Relaxed structures: CsKZnSn

One point defect at a time was put into CsKZnSn: Sn-on-Zn antisite; Sn vacancy; Sn interstitial. The perfect cell has 32 atoms. Its lattice was held, and the atoms relaxed.

CsKZnSn (P21/m), relaxed in r2SCAN:
{"group": "P2_1/m", "cell": {"a": 6.559, "b": 6.465, "c": 7.887, "beta": 110.45}, "sites": [["Cs", "2e", 0.4303, 0.25, 0.8283], ["K", "2e", 0.2223, 0.75, 0.489], ["Sn", "2e", 0.1715, 0.25, 0.2658], ["Zn", "2a", 0, 0, 0]]}

CsKZnSn (P21/m), relaxed in PBEsol:
{"group": "P2_1/m", "cell": {"a": 6.554, "b": 6.403, "c": 7.587, "beta": 109.19}, "sites": [["Cs", "2e", 0.4417, 0.25, 0.8286], ["K", "2e", 0.2082, 0.75, 0.4917], ["Sn", "2e", 0.1948, 0.25, 0.2679], ["Zn", "2a", 0, 0, 0]]}

CsKZnSn (P21/m), relaxed in r2SCAN+D3(BJ):
{"group": "P2_1/m", "cell": {"a": 6.489, "b": 6.38, "c": 7.834, "beta": 110.32}, "sites": [["Cs", "2e", 0.4288, 0.25, 0.8274], ["K", "2e", 0.2234, 0.75, 0.4907], ["Sn", "2e", 0.173, 0.25, 0.2683], ["Zn", "2a", 0, 0, 0]]}

CsKZnSn (P21/m), relaxed in HSE06:
{"group": "P2_1/m", "cell": {"a": 6.696, "b": 6.526, "c": 7.779, "beta": 109.15}, "sites": [["Cs", "2e", 0.4372, 0.25, 0.8244], ["K", "2e", 0.2117, 0.75, 0.4945], ["Sn", "2e", 0.1886, 0.25, 0.264], ["Zn", "2a", 0, 0, 0]]}

A neutral Sn-on-Zn antisite in CsKZnSn (P21/m), 32-atom cell, relaxed in r2SCAN:
32
Lattice="-4.0591 6.4652 -7.2516 4.0591 6.4652 7.2516 9.0505 0 -7.7108" pbc="T T T"
K 5.257 8.082 -11.383
Sn 2.02 8.09 -9.421
Cs 5.679 4.87 -8.98
Zn 9.04 0.228 -7.696
Zn 2.496 6.465 -7.481
Cs 5.82 8.033 -6.382
Cs 5.775 1.604 -6.291
Cs -0.688 8.06 -5.982
Sn 9.444 11.417 -5.82
Sn 2.971 4.841 -5.542
Sn 9.611 4.907 -5.541
K 9.228 8.217 -4.268
K 2.71 1.635 -3.911
K 2.779 8.068 -3.871
K 6.34 4.83 -3.8
K 6.271 11.328 -3.839
K -0.266 4.848 -3.58
Sn 6.154 8.072 -2.208
Sn -0.393 7.979 -1.89
Cs 9.845 4.862 -1.488
Cs 3.276 4.861 -1.42
Cs 3.231 11.362 -1.329
Zn 6.58 9.696 -0.251
Zn 6.529 3.235 -0.209
Zn 6.555 6.465 -0.23
Sn 0 3.233 0
Zn 0.011 6.237 -0.015
Zn 0 9.698 0
Cs 3.264 8.068 1.029
Sn 6.955 4.858 1.749
K 3.882 4.713 3.809
Sn 3.499 8.023 5.082

A neutral Sn-on-Zn antisite in CsKZnSn (P21/m), 32-atom cell, relaxed in PBEsol:
32
Lattice="-4.1823 6.4029 -7.0949 4.1823 6.4029 7.0949 8.9231 0 -7.3192" pbc="T T T"
K 4.982 8.005 -10.891
Sn 1.721 8.022 -9.1
Cs 5.617 4.805 -8.602
Zn 8.913 0.225 -7.321
Zn 2.37 6.403 -7.207
Cs 5.633 7.96 -6.075
Cs 5.624 1.594 -6.001
Cs -0.876 8.001 -5.812
Sn 9.485 11.316 -5.473
Sn 3.019 4.784 -5.314
Sn 9.674 4.849 -5.19
K 9.058 8.128 -3.969
K 2.549 1.622 -3.712
K 2.611 7.981 -3.695
K 6.374 4.781 -3.607
K 6.312 11.227 -3.625
K -0.242 4.8 -3.524
Sn 5.96 7.987 -2.059
Sn -0.562 7.893 -1.846
Cs 3.299 4.808 -1.318
Cs 9.896 4.814 -1.264
Cs 3.291 11.248 -1.244
Zn 6.527 3.219 -0.088
Zn 6.553 6.403 -0.112
Zn 6.578 9.587 -0.137
Sn 0 3.201 0
Zn 0.01 6.178 0.002
Zn 0 9.604 0
Cs 3.209 7.992 1.039
Sn 7.146 4.818 1.835
K 4.048 4.678 3.745
Sn 3.432 7.957 4.966

A neutral Sn-on-Zn antisite in CsKZnSn (P21/m), 32-atom cell, relaxed in r2SCAN+D3(BJ):
32
Lattice="-4.0204 6.3799 -7.212 4.0204 6.3799 7.212 8.9503 0 -7.661" pbc="T T T"
K 5.197 7.978 -11.304
Sn 1.99 7.983 -9.384
Cs 5.606 4.81 -8.926
Zn 8.943 0.215 -7.64
Zn 2.465 6.38 -7.436
Cs 5.761 7.931 -6.33
Cs 5.708 1.575 -6.247
Cs -0.676 7.95 -5.947
Sn 9.356 11.257 -5.759
Sn 2.94 4.777 -5.489
Sn 9.514 4.855 -5.498
K 9.128 8.106 -4.216
K 2.681 1.614 -3.865
K 6.27 4.766 -3.796
K 2.745 7.962 -3.836
K 6.206 11.177 -3.825
K -0.267 4.782 -3.569
Sn 6.077 7.966 -2.207
Sn -0.406 7.883 -1.902
Cs 9.736 4.789 -1.483
Cs 3.242 4.805 -1.414
Cs 3.189 11.209 -1.331
Zn 6.463 3.191 -0.205
Zn 6.485 6.38 -0.224
Zn 6.508 9.569 -0.244
Sn 0 3.19 0
Zn 0.007 6.165 -0.021
Zn 0 9.57 0
Cs 3.235 7.97 1.034
Sn 6.894 4.794 1.758
K 3.843 4.654 3.767
Sn 3.457 7.905 5.049

A neutral Sn-on-Zn antisite in CsKZnSn (P21/m), 32-atom cell, relaxed in HSE06:
32
Lattice="-4.272 6.5256 -7.2751 4.272 6.5256 7.2751 9.1189 0 -7.5084" pbc="T T T"
K 5.094 8.16 -11.196
Sn 1.785 8.172 -9.304
Cs 5.744 4.917 -8.847
Zn 9.106 0.211 -7.502
Zn 2.423 6.526 -7.392
Cs 5.77 8.113 -6.201
Cs 5.76 1.628 -6.133
Cs -0.897 8.134 -5.937
Sn 9.684 11.517 -5.636
Sn 3.062 4.879 -5.48
Sn 9.849 4.937 -5.38
K 9.272 8.284 -4.032
K 2.626 1.652 -3.794
K 2.676 8.136 -3.761
K 6.493 4.873 -3.714
K 6.443 11.441 -3.748
K -0.247 4.891 -3.587
Sn 6.113 8.143 -2.077
Sn -0.565 8.06 -1.872
Cs 3.359 4.897 -1.375
Cs 10.097 4.889 -1.338
Cs 3.349 11.464 -1.307
Zn 6.666 3.273 -0.09
Zn 6.695 6.526 -0.117
Zn 6.725 9.778 -0.143
Sn 0 3.263 0
Zn 0.013 6.314 -0.007
Zn 0 9.788 0
Cs 3.294 8.162 1.105
Sn 7.278 4.909 1.844
K 4.119 4.767 3.799
Sn 3.542 8.114 5.147

A neutral Sn vacancy in CsKZnSn (P21/m), 32-atom cell, spin-polarized, relaxed in r2SCAN:
31
Lattice="-4.0591 6.4652 -7.2516 4.0591 6.4652 7.2516 9.0505 0 -7.7108" pbc="T T T"
K 5.278 8.099 -11.396
Sn 2.082 8.139 -9.474
Cs 5.642 4.849 -8.918
Zn 9.049 9.789 -7.633
Zn 9.049 12.839 -7.633
Zn 2.5 6.513 -7.515
Cs 5.812 1.595 -6.358
Cs 5.812 8.103 -6.358
Cs -0.747 8.053 -6.134
Sn 2.894 4.849 -5.58
Sn 9.494 11.314 -5.608
K 9.337 8.064 -4.144
K 2.726 1.633 -3.886
K 6.261 4.849 -3.874
K 2.726 8.065 -3.886
K 6.285 11.314 -3.801
K -0.274 4.849 -3.576
Sn 6.141 8.024 -2.222
Sn -0.408 1.592 -1.821
Sn -0.408 8.106 -1.821
Cs 9.791 4.849 -1.46
Cs 3.215 4.849 -1.422
Cs 3.254 11.314 -1.351
Zn 6.56 9.65 -0.263
Zn 6.526 3.264 -0.227
Zn -0.075 3.644 -0.238
Zn -0.075 6.053 -0.238
Zn 6.526 6.434 -0.227
Cs 3.312 8.11 1.117
Sn 6.954 4.849 1.764
K 3.912 4.849 3.825

A neutral Sn vacancy in CsKZnSn (P21/m), 32-atom cell, spin-polarized, relaxed in PBEsol:
31
Lattice="-4.1823 6.4029 -7.0949 4.1823 6.4029 7.0949 8.9231 0 -7.3192" pbc="T T T"
K 4.982 8.002 -10.942
Sn 1.775 8.044 -9.172
Cs 5.586 4.802 -8.523
Zn 2.383 6.429 -7.246
Zn 8.927 9.672 -7.244
Zn 8.927 12.738 -7.244
Cs 5.605 1.574 -6.044
Cs -0.881 7.962 -5.956
Cs 5.605 8.03 -6.044
Sn 2.951 4.802 -5.32
Sn 9.585 11.205 -5.289
K 9.165 8.005 -3.847
K 2.573 1.619 -3.698
K 6.301 4.802 -3.668
K 2.573 7.986 -3.698
K 6.343 11.205 -3.612
K -0.239 4.802 -3.508
Sn 5.957 7.964 -2.077
Sn -0.595 1.604 -1.79
Sn -0.595 8.001 -1.79
Cs 3.246 4.802 -1.32
Cs 3.312 11.205 -1.288
Cs 9.837 4.802 -1.245
Zn -0.048 3.586 -0.179
Zn -0.048 6.018 -0.179
Zn 6.565 9.578 -0.151
Zn 6.518 3.239 -0.126
Zn 6.518 6.365 -0.126
Cs 3.302 8.045 1.139
Sn 7.134 4.802 1.838
K 4.069 4.802 3.759

A neutral Sn vacancy in CsKZnSn (P21/m), 32-atom cell, spin-polarized, relaxed in r2SCAN+D3(BJ):
31
Lattice="-4.0204 6.3799 -7.212 4.0204 6.3799 7.212 8.9503 0 -7.661" pbc="T T T"
K 5.22 8.014 -11.338
Sn 2.056 8.041 -9.443
Cs 5.575 4.785 -8.867
Zn 8.949 9.665 -7.576
Zn 8.949 12.664 -7.576
Zn 2.471 6.432 -7.481
Cs 5.741 1.56 -6.317
Cs 5.741 8.01 -6.317
Cs -0.729 7.938 -6.088
Sn 9.408 11.165 -5.551
Sn 2.851 4.785 -5.538
K 9.241 7.935 -4.126
K 6.207 4.785 -3.911
K 2.699 1.615 -3.847
K 2.699 7.955 -3.847
K 6.219 11.165 -3.785
K -0.269 4.785 -3.533
Sn 6.076 7.908 -2.231
Sn -0.411 1.575 -1.814
Sn -0.411 7.995 -1.814
Cs 9.672 4.785 -1.475
Cs 3.18 4.785 -1.412
Cs 3.212 11.165 -1.353
Zn 6.491 9.518 -0.269
Zn 6.454 3.226 -0.226
Zn -0.08 3.584 -0.179
Zn -0.08 5.986 -0.179
Zn 6.454 6.343 -0.226
Cs 3.291 8.012 1.124
Sn 6.887 4.785 1.774
K 3.856 4.785 3.786

A neutral Sn interstitial in CsKZnSn (P21/m), 32-atom cell, relaxed in r2SCAN:
33
Lattice="-4.0591 6.4652 -7.2516 4.0591 6.4652 7.2516 9.0505 0 -7.7108" pbc="T T T"
K 5.329 8.133 -11.267
Cs 5.697 4.833 -8.687
Zn 8.967 9.727 -7.752
Zn 8.929 3.166 -7.652
Zn 8.929 6.512 -7.652
Zn 2.475 6.853 -7.443
Zn 2.961 9.315 -6.967
Cs -0.761 8.417 -6.255
Cs 6.126 1.466 -6.102
Cs 6.122 8.217 -6.107
Sn 2.643 4.844 -5.859
Sn 9.339 4.839 -5.742
Sn 9.076 11.308 -5.707
Sn 3.174 11.309 -5.267
K 6.033 4.843 -4.213
K -0.707 4.841 -4.016
K 9.386 8.014 -4.025
K 2.815 1.692 -3.844
K 2.817 7.994 -3.842
K 6.285 11.309 -3.262
Sn 6.148 2.08 -2.134
Sn 6.155 7.607 -2.134
Sn -0.399 1.618 -1.988
Cs 2.156 4.836 -2.012
Sn -0.397 8.065 -1.985
Cs 9.536 4.844 -1.61
Cs 3.213 11.307 -1.116
Sn 5.385 4.844 -0.632
Zn 13.024 6.422 -0.502
Zn 6.534 9.301 -0.192
Zn 7.024 6.838 0.285
Cs 3.3 7.731 0.996
K 3.83 4.841 3.663

A neutral Sn interstitial in CsKZnSn (P21/m), 32-atom cell, relaxed in PBEsol:
33
Lattice="-4.1823 6.4029 -7.0949 4.1823 6.4029 7.0949 8.9231 0 -7.3192" pbc="T T T"
K 5.026 8.049 -10.755
Cs 5.624 4.79 -8.312
Zn 8.863 9.641 -7.378
Zn 8.787 3.133 -7.258
Zn 8.787 6.451 -7.257
Zn 2.333 6.787 -7.197
Zn 2.915 9.221 -6.793
Cs -0.961 8.285 -6.037
Cs 6.011 1.405 -5.8
Cs 6.01 8.184 -5.804
Sn 2.638 4.796 -5.633
Sn 9.346 4.792 -5.374
Sn 9.111 11.202 -5.332
Sn 3.283 11.198 -5.101
K 6.024 4.795 -3.999
K -0.673 4.796 -3.875
K 2.662 1.646 -3.711
K 2.666 7.944 -3.709
K 9.21 7.945 -3.671
K 6.305 11.197 -3.045
Sn -0.54 1.605 -1.98
Sn 5.882 2.093 -1.963
Sn 5.89 7.499 -1.964
Sn -0.537 7.985 -1.975
Cs 2.235 4.792 -1.856
Cs 9.612 4.798 -1.435
Cs 3.262 11.201 -1.017
Sn 5.333 4.797 -0.344
Zn 13.044 6.356 -0.286
Zn 6.515 9.208 -0.102
Zn 7.098 6.774 0.301
Cs 3.221 7.708 1.052
K 4.007 4.795 3.534

A neutral Sn interstitial in CsKZnSn (P21/m), 32-atom cell, relaxed in r2SCAN+D3(BJ):
33
Lattice="-4.0204 6.3799 -7.212 4.0204 6.3799 7.212 8.9503 0 -7.661" pbc="T T T"
K 5.253 8.025 -11.187
Cs 5.63 4.776 -8.648
Zn 8.869 9.606 -7.71
Zn 8.831 3.117 -7.601
Zn 8.832 6.437 -7.6
Zn 2.441 6.745 -7.398
Zn 2.94 9.187 -6.933
Cs -0.762 8.276 -6.204
Cs 6.057 1.459 -6.056
Cs 6.056 8.099 -6.061
Sn 2.624 4.778 -5.79
Sn 9.257 4.777 -5.692
Sn 8.978 11.158 -5.652
Sn 3.161 11.158 -5.23
K 5.974 4.778 -4.193
K -0.694 4.779 -3.998
K 9.273 7.911 -3.981
K 2.784 1.669 -3.809
K 2.786 7.887 -3.811
K 6.217 11.158 -3.242
Sn 6.064 2.044 -2.125
Sn 6.069 7.514 -2.127
Sn -0.411 1.593 -1.996
Cs 2.128 4.778 -1.994
Sn -0.408 7.962 -1.994
Cs 9.455 4.779 -1.604
Cs 3.182 11.158 -1.122
Sn 5.314 4.779 -0.616
Zn 12.886 6.331 -0.497
Zn 6.461 9.19 -0.185
Zn 6.963 6.75 0.28
Cs 3.26 7.66 1.007
K 3.792 4.777 3.604

A neutral Sn interstitial in CsKZnSn (P21/m), 32-atom cell, relaxed in HSE06:
33
Lattice="-4.272 6.5256 -7.2751 4.272 6.5256 7.2751 9.1189 0 -7.5084" pbc="T T T"
K 5.165 8.199 -11.041
Cs 5.726 4.887 -8.563
Zn 9.05 9.802 -7.56
Zn 8.982 3.228 -7.463
Zn 8.982 6.549 -7.461
Zn 2.359 6.864 -7.395
Zn 2.962 9.405 -6.964
Cs -0.967 8.478 -6.187
Cs 6.131 1.497 -5.928
Cs 6.127 8.278 -5.932
Sn 2.737 4.887 -5.768
Sn 9.497 4.887 -5.536
Sn 9.345 11.41 -5.523
Sn 3.295 11.415 -5.251
K -0.667 4.887 -3.995
K 6.16 4.887 -4.016
K 2.719 1.664 -3.79
K 2.718 8.109 -3.789
K 9.432 8.1 -3.761
K 6.437 11.415 -3.237
Sn -0.54 1.645 -1.986
Sn 6.055 2.099 -1.983
Sn 6.047 7.675 -1.979
Sn -0.541 8.128 -1.988
Cs 2.315 4.89 -1.924
Cs 9.785 4.884 -1.482
Cs 3.342 11.412 -1.067
Sn 5.464 4.89 -0.361
Zn 13.321 6.494 -0.284
Zn 6.633 9.435 -0.12
Zn 7.242 6.897 0.306
Cs 3.305 7.822 1.093
K 4.076 4.887 3.648
